Relaxed structures: CoCu2Al4

One point defect at a time was put into CoCu2Al4: Cu vacancy; Al-on-Cu antisite; O interstitial. The perfect cell has 28 atoms. Its lattice was held, and the atoms relaxed.

A neutral Cu vacancy in CoCu2Al4 (R-3m), 28-atom cell, spin-polarized, relaxed in r2SCAN:
{"group": "R3m", "cell": {"a": 5.5, "c": 42.771}, "sites": [["Al", "3a", 0, 0, 0.2123], ["Al", "3a", 0, 0, 0.3592], ["Al", "3a", 0, 0, 0.6389], ["Al", "3a", 0, 0, 0.7898], ["Al", "9b", 0.0048, 0.5024, 0.2112], ["Al", "9b", 0.0063, 0.5032, 0.6384], ["Al", "9b", 0.1667, 0.3334, 0.6934], ["Al", "9b", 0.1669, 0.3338, 0.123], ["Co", "3a", 0, 0, 0.5002], ["Co", "9b", 0.1673, 0.3346, 0.834], ["Cu", "3a", 0, 0, 0.0743], ["Cu", "9b", 0.0006, 0.5003, 0.0739], ["Cu", "9b", 0.1676, 0.3353, 0.2593]]}

A neutral Cu vacancy in CoCu2Al4 (R-3m), 28-atom cell, spin-polarized, relaxed in PBEsol:
{"group": "R3m", "cell": {"a": 5.507, "c": 42.512}, "sites": [["Al", "3a", 0, 0, 0.2096], ["Al", "3a", 0, 0, 0.3614], ["Al", "3a", 0, 0, 0.6406], ["Al", "3a", 0, 0, 0.7883], ["Al", "9b", 0.0002, 0.5001, 0.6396], ["Al", "9b", 0.0004, 0.5002, 0.2098], ["Al", "9b", 0.1689, 0.3378, 0.1226], ["Al", "9b", 0.1701, 0.3403, 0.6955], ["Co", "3a", 0, 0, 0.4998], ["Co", "9b", 0.0011, 0.5005, 0.4992], ["Cu", "3a", 0, 0, 0.9253], ["Cu", "9b", 0.0023, 0.5011, 0.0745], ["Cu", "9b", 0.1671, 0.3341, 0.2591]]}

A neutral Al-on-Cu antisite in CoCu2Al4 (R-3m), 28-atom cell, spin-polarized, relaxed in r2SCAN:
{"group": "R3m", "cell": {"a": 5.5, "c": 42.771}, "sites": [["Al", "3a", 0, 0, 0.2109], ["Al", "3a", 0, 0, 0.3613], ["Al", "3a", 0, 0, 0.64], ["Al", "3a", 0, 0, 0.7894], ["Al", "3a", 0, 0, 0.9255], ["Al", "9b", 0.0002, 0.5001, 0.7888], ["Al", "9b", 0.0012, 0.5006, 0.3607], ["Al", "9b", 0.0039, 0.5019, 0.209], ["Al", "9b", 0.1689, 0.3378, 0.975], ["Co", "3a", 0, 0, 0.4989], ["Co", "9b", 0.1685, 0.3369, 0.8327], ["Cu", "3a", 0, 0, 0.0739], ["Cu", "9b", 0.0002, 0.5001, 0.9264], ["Cu", "9b", 0.1674, 0.3348, 0.4074]]}

A neutral Al-on-Cu antisite in CoCu2Al4 (R-3m), 28-atom cell, spin-polarized, relaxed in PBEsol:
{"group": "R3m", "cell": {"a": 5.507, "c": 42.512}, "sites": [["Al", "3a", 0, 0, 0.0748], ["Al", "3a", 0, 0, 0.2099], ["Al", "3a", 0, 0, 0.3604], ["Al", "3a", 0, 0, 0.6384], ["Al", "3a", 0, 0, 0.7891], ["Al", "9b", 0.0048, 0.5024, 0.3585], ["Al", "9b", 0.1668, 0.3335, 0.5442], ["Al", "9b", 0.1673, 0.3347, 0.9723], ["Al", "9b", 0.1687, 0.3374, 0.1249], ["Co", "3a", 0, 0, 0.5013], ["Co", "9b", 0.0069, 0.5035, 0.5007], ["Cu", "3a", 0, 0, 0.9258], ["Cu", "9b", 0.0023, 0.5011, 0.9256], ["Cu", "9b", 0.1667, 0.3335, 0.4072]]}

A neutral O interstitial in CoCu2Al4 (R-3m), 28-atom cell, spin-polarized, relaxed in r2SCAN:
{"group": "R3m", "cell": {"a": 5.5, "c": 42.771}, "sites": [["Al", "3a", 0, 0, 0.216], ["Al", "3a", 0, 0, 0.372], ["Al", "3a", 0, 0, 0.6439], ["Al", "3a", 0, 0, 0.7958], ["Al", "9b", 0.0013, 0.5006, 0.2159], ["Al", "9b", 0.0114, 0.5057, 0.6438], ["Al", "9b", 0.1667, 0.3334, 0.1287], ["Al", "9b", 0.1674, 0.3349, 0.6997], ["Co", "3a", 0, 0, 0.5054], ["Co", "9b", 0.0002, 0.5001, 0.5057], ["Cu", "3a", 0, 0, 0.0808], ["Cu", "3a", 0, 0, 0.9299], ["Cu", "9b", 0.0015, 0.5007, 0.9308], ["Cu", "9b", 0.1719, 0.3438, 0.4141], ["O", "3a", 0, 0, 0.33]]}

A neutral O interstitial in CoCu2Al4 (R-3m), 28-atom cell, spin-polarized, relaxed in PBEsol:
{"group": "R3m", "cell": {"a": 5.507, "c": 42.512}, "sites": [["Al", "3a", 0, 0, 0.2035], ["Al", "3a", 0, 0, 0.3563], ["Al", "3a", 0, 0, 0.6272], ["Al", "3a", 0, 0, 0.7843], ["Al", "9b", 0.0002, 0.5001, 0.2043], ["Al", "9b", 0.0015, 0.5007, 0.6335], ["Al", "9b", 0.1674, 0.3348, 0.118], ["Al", "9b", 0.1724, 0.3447, 0.6899], ["Co", "3a", 0, 0, 0.4947], ["Co", "9b", 0.0014, 0.5007, 0.4943], ["Cu", "3a", 0, 0, 0.0706], ["Cu", "3a", 0, 0, 0.919], ["Cu", "9b", 0.0132, 0.5066, 0.9188], ["Cu", "9b", 0.1673, 0.3346, 0.4028], ["O", "3a", 0, 0, 0.6696]]}
